Triclinic AlIn3O4F4 from first principles

This crystal was modelled from ScOF (P21/c) by replacing Sc by In, then replacing 25% of the In by Lu in an ordered pattern, then replacing Lu by Al.

Method
Structure relaxed by PBEsol in a DFT program. Also run on that structure: the hybrid HSE06. Relaxed separately: the machine-learned potential SevenNet-0 and r2SCAN.

Computing times, on virtual CPUs of a shared AMD EPYC server
Method | k-points | One run
PBEsol | 7×6×6 | 2.4 min on 1 CPU
r2SCAN | 7×6×6 | 98 s on 1 CPU
HSE06 | 7×6×6 | 98 s on 6 CPUs
SevenNet-0 | n/a | under 1 s on 1 CPU
One run is the wall time to compute the 12-atom cell from scratch, at fixed geometry with those k-points, plus any analysis of its bands, orbitals and charges, which differs between methods.

An atom moved by 1.3 Å as the cell relaxed, so its bonds may not be those that it was built with.

Structure
The crystal is triclinic (P1). Its primitive cell in POSCAR format:
AlIn3O4F4
1.0
5.0429 0.0247 0.4023
0.0234 5.366 0.1195
-0.4636 0.1186 5.33
O F Al In
4 4 1 3
Direct
0.0008 0.2357 0.9658
0.0004 0.7121 0.9596
0.0011 0.7197 0.4835
0.0542 0.2417 0.4885
0.4535 0.6215 0.2564
0.4751 0.4843 0.755
0.5754 0.1087 0.3513
0.4526 0.9855 0.8661
0.1362 0.48 0.7287
0.8189 0.4637 0.229
0.8177 0.9869 0.7072
0.2141 0.9603 0.2089

Al has 1 F at 1.72 and 4 O at 1.90 to 1.92 Å.

Properties
Property | PBEsol | HSE06 | SevenNet-0 | r2SCAN
Band gap (eV) | 1.55 | 3.19 | n/a | 2.22
Formation energy (eV/atom) | −2.277 | n/a | −2.260 | −2.530
Volume per atom (Å³) | 12.10 | n/a | 12.66 | 12.05
Bulk modulus (GPa) | n/a | n/a | 96 | n/a
Harmonic-mean electron mass (m_e) | 0.290 | 0.330 | n/a | 0.323
Highest TO phonon at Γ (cm⁻¹) | n/a | n/a | 653 | 689

In PBEsol the gap is nearly direct; the valence edge is mainly O p.

Stability
At 0 K, r2SCAN finds almost no stiffness against one strain.